TaMoS2Te2 (P3m1)

This crystal was built from NbMoS2Te2 (P3m1; itself made from MoS2 by substitution) by replacing Nb by Ta.

Method
Structure relaxed by PBE+D3(BJ) in the program VASP.

Computing times, on virtual CPUs of a shared Intel Xeon (Granite Rapids) server
Method | k-points | One run
PBE+D3(BJ) (VASP) | 12×12×3 | not given
r2SCAN (our DFT code) | 12×12×3 | 42 s on 1 CPU
One run is the wall time to compute the 6-atom cell from scratch, at fixed geometry with those k-points, plus any analysis of its bands, orbitals and charges, which differs between methods.

The density of states is a broadened average over interpolated bands, and can be 20% or more from the value at the Fermi level itself. The formation energy's elemental references include the S8 molecule.

Structure
The crystal is trigonal (P3m1). Its primitive cell in POSCAR format:
TaMoS2Te2
1.0
1.6973 -2.9399 0
-3.3947 0 0
0 0 -12.7539
S Ta Mo Te
2 1 1 2
Direct
0.6667 0.3333 0.6202
0 0 0.1264
0 0 0.736
0.6667 0.3333 0.239
0 0 0.3875
0.6667 0.3333 0.8908

Properties
Formation energy (eV/atom): PBE+D3(BJ) gives −0.644
Volume per atom (Å³): PBE+D3(BJ) gives 21.21
Density of states at E_F (states/eV per atom): PBE+D3(BJ) gives 0.61

It has no band gap in PBE+D3(BJ).